Tetragonal W2AuAl5 from first principles

The starting structure is that of W2CuAl5 (P4/mmm), with Cu replaced by Au.

How was it computed?
The geometry is from PBE (VASP, 450 eV cutoff) under symmetry constraints. Values from the machine-learned potential PET-OMAD-S follow a separate relaxation.

Computing times, on virtual CPUs of a shared server
Method | k-points | One run
PBE (VASP) | 9×9×5 | 88 s on 1 CPU
SCAN (VASP) | 9×9×5 | 2.9 min on 2 CPUs
PET-OMAD-S | n/a | under 1 s on 1 CPU
One run is the wall time to compute the 8-atom cell from scratch, at fixed geometry with those k-points, plus any analysis of its bands, orbitals and charges, which differs between methods.

The density of states is a broadened average over interpolated bands, and can be 20% or more from the value at the Fermi level itself. The orbitals' densities at the program's own Fermi level add up to more than the PBE density of states. Two such values in three are over 10% too low, and some by half.

Where are the atoms?
The crystal is tetragonal (P4/mmm). Its primitive cell in POSCAR format:
W2AuAl5
1.0
3.891 0 0
0 3.891 0
0 0 8.2827
Al W Au
5 2 1
Direct
0 0.5 0.2549
0.5 0 0.7451
0.5 0 0.2549
0 0.5 0.7451
0.5 0.5 0
0 0 0
0.5 0.5 0.5
0 0 0.5

What is known of its stability?
At 0 K, PET-OMAD-S finds it unstable, with imaginary vibration in a supercell of 32 atoms (down to 71i cm⁻¹).

What does the calculation predict?
Property | Method and value
Formation energy (eV/atom) | PBE gives −0.066, PET-OMAD-S gives −0.072
Volume per atom (Å³) | PBE gives 15.67, PET-OMAD-S gives 15.26
Bulk modulus (GPa) | PET-OMAD-S gives 159
Density of states at E_F (states/eV per atom) | PBE gives 0.21

It has no band gap in PBE, and the states at the Fermi level are mainly W d. The force field EAM disagrees on the volume per atom, giving 17.01 Å³.